Relaxed structures: InN

In InN, one In atom in 16 was replaced by Ni, Sb or Te. All runs used one cell of 32 atoms, in which the atoms and the lattice relaxed.

Ni substituting for In in InN (F-43m), 1 in 16, spin-polarized, relaxed in r2SCAN:
{"group": "I-43m", "cell": {"a": 9.928}, "sites": [["In", "6b", 0, 0, 0.5], ["In", "24g", 0.0003, 0.2469, 0.7531], ["N", "8c", 0.1146, 0.1146, 0.1146], ["N", "24g", 0.1242, 0.3734, 0.3734], ["Ni", "2a", 0, 0, 0]]}

Ni substituting for In in InN (F-43m), 1 in 16, spin-polarized, relaxed in PBEsol:
{"group": "I-43m", "cell": {"a": 9.901}, "sites": [["In", "6b", 0, 0, 0.5], ["In", "24g", 0.0001, 0.2468, 0.7532], ["N", "8c", 0.1138, 0.1138, 0.1138], ["N", "24g", 0.1243, 0.3735, 0.3735], ["Ni", "2a", 0, 0, 0]]}

Ni substituting for In in InN (F-43m), 1 in 16, spin-polarized, relaxed in r2SCAN+rVV10:
{"group": "I-43m", "cell": {"a": 9.9}, "sites": [["In", "6b", 0, 0, 0.5], ["In", "24g", 0.0002, 0.2469, 0.7531], ["N", "8c", 0.1144, 0.1144, 0.1144], ["N", "24g", 0.1242, 0.3734, 0.3734], ["Ni", "2a", 0, 0, 0]]}

Sb substituting for In in InN (F-43m), 1 in 16, relaxed in r2SCAN:
{"group": "I-43m", "cell": {"a": 10.027}, "sites": [["In", "6b", 0, 0, 0.5], ["In", "24g", 0.0024, 0.251, 0.749], ["N", "8c", 0.1205, 0.1205, 0.1205], ["N", "24g", 0.1244, 0.3745, 0.3745], ["Sb", "2a", 0, 0, 0]]}

Sb substituting for In in InN (F-43m), 1 in 16, relaxed in PBEsol:
{"group": "I-43m", "cell": {"a": 10.001}, "sites": [["In", "6b", 0, 0, 0.5], ["In", "24g", 0.0024, 0.251, 0.749], ["N", "8c", 0.1211, 0.1211, 0.1211], ["N", "24g", 0.1243, 0.3745, 0.3745], ["Sb", "2a", 0, 0, 0]]}

Sb substituting for In in InN (F-43m), 1 in 16, relaxed in r2SCAN+rVV10:
{"group": "I-43m", "cell": {"a": 9.998}, "sites": [["In", "6b", 0, 0, 0.5], ["In", "24g", 0.0023, 0.251, 0.749], ["N", "8c", 0.1205, 0.1205, 0.1205], ["N", "24g", 0.1244, 0.3745, 0.3745], ["Sb", "2a", 0, 0, 0]]}

Te substituting for In in InN (F-43m), 1 in 16, relaxed in r2SCAN:
{"group": "I-43m", "cell": {"a": 10.053}, "sites": [["In", "6b", 0, 0, 0.5], ["In", "24g", 0.0019, 0.2524, 0.7476], ["N", "8c", 0.1271, 0.1271, 0.1271], ["N", "24g", 0.1247, 0.1247, 0.625], ["Te", "2a", 0, 0, 0]]}

Te substituting for In in InN (F-43m), 1 in 16, relaxed in PBEsol:
{"group": "I-43m", "cell": {"a": 10.026}, "sites": [["In", "6b", 0, 0, 0.5], ["In", "24g", 0.0019, 0.2523, 0.7477], ["N", "8c", 0.127, 0.127, 0.127], ["N", "24g", 0.1247, 0.1247, 0.625], ["Te", "2a", 0, 0, 0]]}

Te substituting for In in InN (F-43m), 1 in 16, relaxed in r2SCAN+rVV10:
{"group": "I-43m", "cell": {"a": 10.024}, "sites": [["In", "6b", 0, 0, 0.5], ["In", "24g", 0.0019, 0.2524, 0.7476], ["N", "8c", 0.1271, 0.1271, 0.1271], ["N", "24g", 0.1246, 0.1246, 0.6251], ["Te", "2a", 0, 0, 0]]}
